Relaxed structures: SrCl2

Superlattices of SrCl2 and SrBr2 were built with (001) interfaces. Each has n planes of Cl and then n of Br, and n was varied. Each stands free: its atoms and lattice relaxed, so the two kinds of layer share one in-plane lattice. The two pure crystals are given unstrained, in the same structure.

SrCl2 (Fm-3m), relaxed in vdW-DF2 (VASP):
{"group": "Fm-3m", "cell": {"a": 7.1}, "sites": [["Cl", "8c", 0.25, 0.25, 0.25], ["Sr", "4a", 0, 0, 0]]}

SrBrCl (P4/nmm), 1 + 1 superlattice, relaxed in r2SCAN (VASP):
{"group": "P4/nmm", "origin": 2, "cell": {"a": 5.098, "c": 7.193}, "sites": [["Br", "2a", 0.25, 0.75, 0], ["Cl", "2b", 0.25, 0.75, 0.5], ["Sr", "2c", 0.25, 0.25, 0.2638]]}

SrBrCl (P4/nmm), 1 + 1 superlattice, relaxed in PBEsol (GPAW):
{"group": "P4/nmm", "origin": 2, "cell": {"a": 5.031, "c": 7.099}, "sites": [["Br", "2a", 0.25, 0.75, 0], ["Cl", "2b", 0.25, 0.75, 0.5], ["Sr", "2c", 0.25, 0.25, 0.2641]]}

SrBrCl (P4/nmm), 1 + 1 superlattice, relaxed in vdW-DF2 (VASP):
{"group": "P4/nmm", "origin": 2, "cell": {"a": 5.187, "c": 7.317}, "sites": [["Br", "2a", 0.25, 0.75, 0], ["Cl", "2b", 0.25, 0.75, 0.5], ["Sr", "2c", 0.25, 0.25, 0.2648]]}

SrBrCl (P4/mmm), 2 + 2 superlattice, relaxed in r2SCAN (VASP):
{"group": "P4/mmm", "cell": {"a": 5.097, "c": 14.394}, "sites": [["Br", "4i", 0, 0.5, 0.1304], ["Cl", "4i", 0, 0.5, 0.3803], ["Sr", "1c", 0.5, 0.5, 0], ["Sr", "1d", 0.5, 0.5, 0.5], ["Sr", "2g", 0, 0, 0.2621]]}

SrBrCl (P4/mmm), 2 + 2 superlattice, relaxed in PBEsol (GPAW):
{"group": "P4/mmm", "cell": {"a": 5.031, "c": 14.206}, "sites": [["Br", "4i", 0, 0.5, 0.1305], ["Cl", "4i", 0, 0.5, 0.3804], ["Sr", "1c", 0.5, 0.5, 0], ["Sr", "1d", 0.5, 0.5, 0.5], ["Sr", "2g", 0, 0, 0.2623]]}

SrBr2 (Fm-3m), relaxed in r2SCAN (VASP):
{"group": "Fm-3m", "cell": {"a": 7.407}, "sites": [["Br", "8c", 0.25, 0.25, 0.25], ["Sr", "4a", 0, 0, 0]]}

SrBr2 (Fm-3m), relaxed in vdW-DF2 (VASP):
{"group": "Fm-3m", "cell": {"a": 7.552}, "sites": [["Br", "8c", 0.25, 0.25, 0.25], ["Sr", "4a", 0, 0, 0]]}
